Relaxed structures: Cd5HgSe5Te

In Cd5HgSe5Te, every Cd atom was replaced by Mg, Zn or Pb. Each began in the structure of Cd5HgSe5Te, and the atoms and the lattice relaxed within its symmetry.

Zn5HgSe5Te (P3m1), held on the lattice of Cd5HgSe5Te, relaxed in PBEsol (VASP):
{"group": "P3m1", "cell": {"a": 4.36, "c": 21.396}, "sites": [["Hg", "1b", "1/3", "2/3", 0.3396], ["Se", "1b", "1/3", "2/3", 0.4706], ["Se", "1b", "1/3", "2/3", 0.7899], ["Se", "1c", "2/3", "1/3", 0.2882], ["Se", "1c", "2/3", "1/3", 0.6303], ["Se", "1c", "2/3", "1/3", 0.9497], ["Te", "1b", "1/3", "2/3", 0.12], ["Zn", "1b", "1/3", "2/3", 0.6691], ["Zn", "1b", "1/3", "2/3", 0.9881], ["Zn", "1c", "2/3", "1/3", 0.168], ["Zn", "1c", "2/3", "1/3", 0.5096], ["Zn", "1c", "2/3", "1/3", 0.8286]]}
